Relaxed structures: ZnS

In ZnS, one S atom in 20 (site 4 of 5) was replaced by P, Se or Bi. All runs used one cell of 40 atoms, in which the atoms and the lattice relaxed.

P substituting for S (site 4 of 5) in ZnS (R3m), 1 in 20, spin-polarized, relaxed in r2SCAN:
{"group": "R3m", "cell": {"a": 7.604, "c": 46.968}, "sites": [["P", "3a", 0, 0, 0.7824], ["S", "3a", 0, 0, 0.05], ["S", "3a", 0, 0, 0.3162], ["S", "3a", 0, 0, 0.5165], ["S", "3a", 0, 0, 0.9165], ["S", "9b", 0.0006, 0.5003, 0.7832], ["S", "9b", 0.0009, 0.5005, 0.0494], ["S", "9b", 0.1669, 0.3337, 0.6499], ["S", "9b", 0.167, 0.3341, 0.25], ["S", "9b", 0.1675, 0.335, 0.8503], ["Zn", "3a", 0, 0, 0.0003], ["Zn", "3a", 0, 0, 0.2665], ["Zn", "3a", 0, 0, 0.4666], ["Zn", "3a", 0, 0, 0.7337], ["Zn", "3a", 0, 0, 0.8668], ["Zn", "9b", 0.001, 0.5005, 0.9998], ["Zn", "9b", 0.0036, 0.5018, 0.4673], ["Zn", "9b", 0.167, 0.3339, 0.6002], ["Zn", "9b", 0.1672, 0.3344, 0.2004], ["Zn", "9b", 0.1673, 0.3345, 0.0664]]}

P substituting for S (site 4 of 5) in ZnS (R3m), 1 in 20, spin-polarized, relaxed in PBE:
{"group": "R3m", "cell": {"a": 7.682, "c": 47.42}, "sites": [["P", "3a", 0, 0, 0.7175], ["S", "3a", 0, 0, 0.1838], ["S", "3a", 0, 0, 0.45], ["S", "3a", 0, 0, 0.5835], ["S", "3a", 0, 0, 0.9834], ["S", "9b", 0.0004, 0.5002, 0.1834], ["S", "9b", 0.0007, 0.5003, 0.5833], ["S", "9b", 0.0016, 0.5008, 0.983], ["S", "9b", 0.167, 0.334, 0.0501], ["S", "9b", 0.1671, 0.3342, 0.7839], ["Zn", "3a", 0, 0, 0.0334], ["Zn", "3a", 0, 0, 0.2335], ["Zn", "3a", 0, 0, 0.4998], ["Zn", "3a", 0, 0, 0.6332], ["Zn", "3a", 0, 0, 0.7662], ["Zn", "9b", 0.0005, 0.5003, 0.2331], ["Zn", "9b", 0.001, 0.5005, 0.6329], ["Zn", "9b", 0.0012, 0.5006, 0.7669], ["Zn", "9b", 0.1671, 0.3343, 0.8335], ["Zn", "9b", 0.1689, 0.3378, 0.3661]]}

Se substituting for S (site 4 of 5) in ZnS (R3m), 1 in 20, relaxed in r2SCAN:
{"group": "R3m", "cell": {"a": 7.638, "c": 46.853}, "sites": [["S", "3a", 0, 0, 0.1837], ["S", "3a", 0, 0, 0.45], ["S", "3a", 0, 0, 0.5834], ["S", "3a", 0, 0, 0.9831], ["S", "9b", 0.0003, 0.5002, 0.1833], ["S", "9b", 0.0007, 0.5003, 0.5832], ["S", "9b", 0.0007, 0.5003, 0.7168], ["S", "9b", 0.0015, 0.5007, 0.9828], ["S", "9b", 0.1679, 0.3357, 0.7839], ["Se", "3a", 0, 0, 0.7171], ["Zn", "3a", 0, 0, 0.0331], ["Zn", "3a", 0, 0, 0.2336], ["Zn", "3a", 0, 0, 0.4999], ["Zn", "3a", 0, 0, 0.6334], ["Zn", "3a", 0, 0, 0.7689], ["Zn", "9b", 0.0007, 0.5003, 0.6329], ["Zn", "9b", 0.0007, 0.5004, 0.2332], ["Zn", "9b", 0.0093, 0.5047, 0.0326], ["Zn", "9b", 0.1668, 0.3336, 0.1001], ["Zn", "9b", 0.1673, 0.3345, 0.8336]]}

Se substituting for S (site 4 of 5) in ZnS (R3m), 1 in 20, relaxed in PBE:
{"group": "R3m", "cell": {"a": 7.716, "c": 47.319}, "sites": [["S", "3a", 0, 0, 0.05], ["S", "3a", 0, 0, 0.3163], ["S", "3a", 0, 0, 0.5169], ["S", "3a", 0, 0, 0.9166], ["S", "9b", 0.0024, 0.5012, 0.0495], ["S", "9b", 0.1668, 0.3337, 0.65], ["S", "9b", 0.167, 0.334, 0.2502], ["S", "9b", 0.167, 0.334, 0.1166], ["S", "9b", 0.1674, 0.3348, 0.8505], ["Se", "3a", 0, 0, 0.7829], ["Zn", "3a", 0, 0, 0.0001], ["Zn", "3a", 0, 0, 0.2664], ["Zn", "3a", 0, 0, 0.4669], ["Zn", "3a", 0, 0, 0.7311], ["Zn", "3a", 0, 0, 0.8666], ["Zn", "9b", 0.0003, 0.5001, 0.7333], ["Zn", "9b", 0.0012, 0.5006, 0.9997], ["Zn", "9b", 0.167, 0.3339, 0.2004], ["Zn", "9b", 0.167, 0.334, 0.6001], ["Zn", "9b", 0.1714, 0.3428, 0.8007]]}

Bi substituting for S (site 4 of 5) in ZnS (R3m), 1 in 20, spin-polarized, relaxed in r2SCAN:
{"group": "R3m", "cell": {"a": 7.655, "c": 47.414}, "sites": [["Bi", "3a", 0, 0, 0.719], ["S", "3a", 0, 0, 0.1853], ["S", "3a", 0, 0, 0.45], ["S", "3a", 0, 0, 0.5836], ["S", "3a", 0, 0, 0.9829], ["S", "9b", 0.0013, 0.5007, 0.7169], ["S", "9b", 0.0014, 0.5007, 0.1834], ["S", "9b", 0.0027, 0.5014, 0.5827], ["S", "9b", 0.0055, 0.5027, 0.9813], ["S", "9b", 0.1708, 0.3415, 0.7857], ["Zn", "3a", 0, 0, 0.0326], ["Zn", "3a", 0, 0, 0.2343], ["Zn", "3a", 0, 0, 0.4997], ["Zn", "3a", 0, 0, 0.6334], ["Zn", "3a", 0, 0, 0.7734], ["Zn", "9b", 0.0003, 0.5001, 0.7672], ["Zn", "9b", 0.0026, 0.5013, 0.2328], ["Zn", "9b", 0.0035, 0.5017, 0.6316], ["Zn", "9b", 0.0257, 0.5128, 0.0302], ["Zn", "9b", 0.169, 0.338, 0.8347]]}

Bi substituting for S (site 4 of 5) in ZnS (R3m), 1 in 20, spin-polarized, relaxed in PBE:
{"group": "R3m", "cell": {"a": 7.735, "c": 47.886}, "sites": [["Bi", "3a", 0, 0, 0.7809], ["S", "3a", 0, 0, 0.0499], ["S", "3a", 0, 0, 0.3148], ["S", "3a", 0, 0, 0.5172], ["S", "3a", 0, 0, 0.9165], ["S", "9b", 0.0082, 0.5041, 0.0477], ["S", "9b", 0.1673, 0.3346, 0.6499], ["S", "9b", 0.1673, 0.3347, 0.1165], ["S", "9b", 0.168, 0.3359, 0.2507], ["S", "9b", 0.1694, 0.3388, 0.8521], ["Zn", "3a", 0, 0, 0.0002], ["Zn", "3a", 0, 0, 0.2657], ["Zn", "3a", 0, 0, 0.4675], ["Zn", "3a", 0, 0, 0.7266], ["Zn", "3a", 0, 0, 0.8666], ["Zn", "9b", 0.0047, 0.5023, 0.9986], ["Zn", "9b", 0.1667, 0.3334, 0.0661], ["Zn", "9b", 0.1679, 0.3359, 0.6005], ["Zn", "9b", 0.1683, 0.3367, 0.2017], ["Zn", "9b", 0.1793, 0.3586, 0.8032]]}
